Relaxed structures: Mo2Ru4AgAl

A uniaxial stress strained Mo2Ru4AgAl along [0001]. Positive strain is tensile. Indices refer to the conventional cell of the ordered crystal (R-3m). On the cubic axes of the simpler crystal in which Al and Ag aren't told apart, [0001] is of the type <111>. The atoms and the rest of the lattice relaxed, so that the only stress is the imposed one.

Mo2Ru4AgAl (R-3m), relaxed in LDA (VASP):
{"group": "R-3m", "cell": {"a": 4.289, "c": 21.078}, "sites": [["Ag", "3b", 0, 0, 0.5], ["Al", "3a", 0, 0, 0], ["Mo", "6c", 0, 0, 0.2473], ["Ru", "6c", 0, 0, 0.1185], ["Ru", "6c", 0, 0, 0.3709]]}

Mo2Ru4AgAl (R-3m), relaxed in TM (VASP):
{"group": "R-3m", "cell": {"a": 4.333, "c": 21.264}, "sites": [["Ag", "3b", 0, 0, 0.5], ["Al", "3a", 0, 0, 0], ["Mo", "6c", 0, 0, 0.2476], ["Ru", "6c", 0, 0, 0.1187], ["Ru", "6c", 0, 0, 0.3709]]}

Mo2Ru4AgAl (R-3m), -1.2% uniaxial strain along [0001], relaxed in r2SCAN (our DFT code):
{"group": "R-3m", "cell": {"a": 4.351, "c": 21.052}, "sites": [["Ag", "3b", 0, 0, 0.5], ["Al", "3a", 0, 0, 0], ["Mo", "6c", 0, 0, 0.2478], ["Ru", "6c", 0, 0, 0.1186], ["Ru", "6c", 0, 0, 0.3705]]}

Mo2Ru4AgAl (R-3m), -1.2% uniaxial strain along [0001], relaxed in PBEsol (our DFT code):
{"group": "R-3m", "cell": {"a": 4.329, "c": 20.948}, "sites": [["Ag", "3b", 0, 0, 0.5], ["Al", "3a", 0, 0, 0], ["Mo", "6c", 0, 0, 0.2475], ["Ru", "6c", 0, 0, 0.1188], ["Ru", "6c", 0, 0, 0.3707]]}

Mo2Ru4AgAl (R-3m), -1.2% uniaxial strain along [0001], relaxed in TM (VASP):
{"group": "R-3m", "cell": {"a": 4.348, "c": 21.009}, "sites": [["Ag", "3b", 0, 0, 0.5], ["Al", "3a", 0, 0, 0], ["Mo", "6c", 0, 0, 0.2476], ["Ru", "6c", 0, 0, 0.119], ["Ru", "6c", 0, 0, 0.3708]]}

Mo2Ru4AgAl (R-3m), -2.4% uniaxial strain along [0001], relaxed in r2SCAN (our DFT code):
{"group": "R-3m", "cell": {"a": 4.367, "c": 20.796}, "sites": [["Ag", "3b", 0, 0, 0.5], ["Al", "3a", 0, 0, 0], ["Mo", "6c", 0, 0, 0.2478], ["Ru", "6c", 0, 0, 0.119], ["Ru", "6c", 0, 0, 0.3704]]}

Mo2Ru4AgAl (R-3m), -2.4% uniaxial strain along [0001], relaxed in PBEsol (our DFT code):
{"group": "R-3m", "cell": {"a": 4.346, "c": 20.693}, "sites": [["Ag", "3b", 0, 0, 0.5], ["Al", "3a", 0, 0, 0], ["Mo", "6c", 0, 0, 0.2475], ["Ru", "6c", 0, 0, 0.1192], ["Ru", "6c", 0, 0, 0.3706]]}

Mo2Ru4AgAl (R-3m), -2.4% uniaxial strain along [0001], relaxed in TM (VASP):
{"group": "R-3m", "cell": {"a": 4.364, "c": 20.754}, "sites": [["Ag", "3b", 0, 0, 0.5], ["Al", "3a", 0, 0, 0], ["Mo", "6c", 0, 0, 0.2476], ["Ru", "6c", 0, 0, 0.1193], ["Ru", "6c", 0, 0, 0.3706]]}

Mo2Ru4AgAl (R-3m), -3.6% uniaxial strain along [0001], relaxed in r2SCAN (our DFT code):
{"group": "R-3m", "cell": {"a": 4.384, "c": 20.54}, "sites": [["Ag", "3b", 0, 0, 0.5], ["Al", "3a", 0, 0, 0], ["Mo", "6c", 0, 0, 0.2478], ["Ru", "6c", 0, 0, 0.1194], ["Ru", "6c", 0, 0, 0.3702]]}

Mo2Ru4AgAl (R-3m), -3.6% uniaxial strain along [0001], relaxed in PBEsol (our DFT code):
{"group": "R-3m", "cell": {"a": 4.363, "c": 20.439}, "sites": [["Ag", "3b", 0, 0, 0.5], ["Al", "3a", 0, 0, 0], ["Mo", "6c", 0, 0, 0.2475], ["Ru", "6c", 0, 0, 0.1196], ["Ru", "6c", 0, 0, 0.3704]]}

Mo2Ru4AgAl (R-3m), -3.6% uniaxial strain along [0001], relaxed in LDA (VASP):
{"group": "R-3m", "cell": {"a": 4.34, "c": 20.317}, "sites": [["Ag", "3b", 0, 0, 0.5], ["Al", "3a", 0, 0, 0], ["Mo", "6c", 0, 0, 0.2474], ["Ru", "6c", 0, 0, 0.1197], ["Ru", "6c", 0, 0, 0.3705]]}

Mo2Ru4AgAl (R-3m), -3.6% uniaxial strain along [0001], relaxed in TM (VASP):
{"group": "R-3m", "cell": {"a": 4.38, "c": 20.499}, "sites": [["Ag", "3b", 0, 0, 0.5], ["Al", "3a", 0, 0, 0], ["Mo", "6c", 0, 0, 0.2476], ["Ru", "6c", 0, 0, 0.1196], ["Ru", "6c", 0, 0, 0.3705]]}

Mo2Ru4AgAl (R-3m), -3.6% uniaxial strain along [0001], relaxed in HSE06 (our DFT code):
{"group": "R-3m", "cell": {"a": 4.36, "c": 20.428}, "sites": [["Ag", "3b", 0, 0, 0.5], ["Al", "3a", 0, 0, 0], ["Mo", "6c", 0, 0, 0.2479], ["Ru", "6c", 0, 0, 0.1192], ["Ru", "6c", 0, 0, 0.3701]]}

Mo2Ru4AgAl (R-3m), -3.6% uniaxial strain along [0001], other dimensions held, relaxed in r2SCAN (our DFT code):
{"group": "R-3m", "cell": {"a": 4.336, "c": 20.54}, "sites": [["Ag", "3b", 0, 0, 0.5], ["Al", "3a", 0, 0, 0], ["Mo", "6c", 0, 0, 0.2477], ["Ru", "6c", 0, 0, 0.1192], ["Ru", "6c", 0, 0, 0.3704]]}

Mo2Ru4AgAl (R-3m), -3.6% uniaxial strain along [0001], other dimensions held, relaxed in PBEsol (our DFT code):
{"group": "R-3m", "cell": {"a": 4.314, "c": 20.439}, "sites": [["Ag", "3b", 0, 0, 0.5], ["Al", "3a", 0, 0, 0], ["Mo", "6c", 0, 0, 0.2474], ["Ru", "6c", 0, 0, 0.1194], ["Ru", "6c", 0, 0, 0.3706]]}

Mo2Ru4AgAl (R-3m), -3.6% uniaxial strain along [0001], other dimensions held, relaxed in TM (VASP):
{"group": "R-3m", "cell": {"a": 4.333, "c": 20.499}, "sites": [["Ag", "3b", 0, 0, 0.5], ["Al", "3a", 0, 0, 0], ["Mo", "6c", 0, 0, 0.2475], ["Ru", "6c", 0, 0, 0.1194], ["Ru", "6c", 0, 0, 0.3707]]}
